Relaxed structures: Sc4RhPt2Pd

In Sc4RhPt2Pd, every Rh atom was replaced by Co or Ni. Each began in the structure of Sc4RhPt2Pd, and the atoms and the lattice relaxed within its symmetry.

Sc4RhPt2Pd (R-3m), relaxed in PBEsol (VASP):
{"group": "R-3m", "cell": {"a": 4.587, "c": 22.48}, "sites": [["Pd", "3b", 0, 0, 0.5], ["Pt", "6c", 0, 0, 0.2502], ["Rh", "3a", 0, 0, 0], ["Sc", "6c", 0, 0, 0.1237], ["Sc", "6c", 0, 0, 0.3739]]}

Sc4RhPt2Pd (R-3m), relaxed in mBEEF (VASP):
{"group": "R-3m", "cell": {"a": 4.618, "c": 22.637}, "sites": [["Pd", "3b", 0, 0, 0.5], ["Pt", "6c", 0, 0, 0.2504], ["Rh", "3a", 0, 0, 0], ["Sc", "6c", 0, 0, 0.1238], ["Sc", "6c", 0, 0, 0.374]]}

Sc4CoPt2Pd (R-3m), relaxed in PBEsol (VASP):
{"group": "R-3m", "cell": {"a": 4.557, "c": 22.295}, "sites": [["Co", "3a", 0, 0, 0], ["Pd", "3b", 0, 0, 0.5], ["Pt", "6c", 0, 0, 0.2502], ["Sc", "6c", 0, 0, 0.1218], ["Sc", "6c", 0, 0, 0.3724]]}

Sc4CoPt2Pd (R-3m), relaxed in mBEEF (VASP):
{"group": "R-3m", "cell": {"a": 4.588, "c": 22.495}, "sites": [["Co", "3a", 0, 0, 0], ["Pd", "3b", 0, 0, 0.5], ["Pt", "6c", 0, 0, 0.251], ["Sc", "6c", 0, 0, 0.1227], ["Sc", "6c", 0, 0, 0.373]]}

Sc4NiPt2Pd (R-3m), relaxed in PBEsol (VASP):
{"group": "R-3m", "cell": {"a": 4.571, "c": 22.385}, "sites": [["Ni", "3a", 0, 0, 0], ["Pd", "3b", 0, 0, 0.5], ["Pt", "6c", 0, 0, 0.2499], ["Sc", "6c", 0, 0, 0.1226], ["Sc", "6c", 0, 0, 0.3729]]}

Sc4NiPt2Pd (R-3m), relaxed in mBEEF (VASP):
{"group": "R-3m", "cell": {"a": 4.603, "c": 22.55}, "sites": [["Ni", "3a", 0, 0, 0], ["Pd", "3b", 0, 0, 0.5], ["Pt", "6c", 0, 0, 0.2502], ["Sc", "6c", 0, 0, 0.1231], ["Sc", "6c", 0, 0, 0.3731]]}
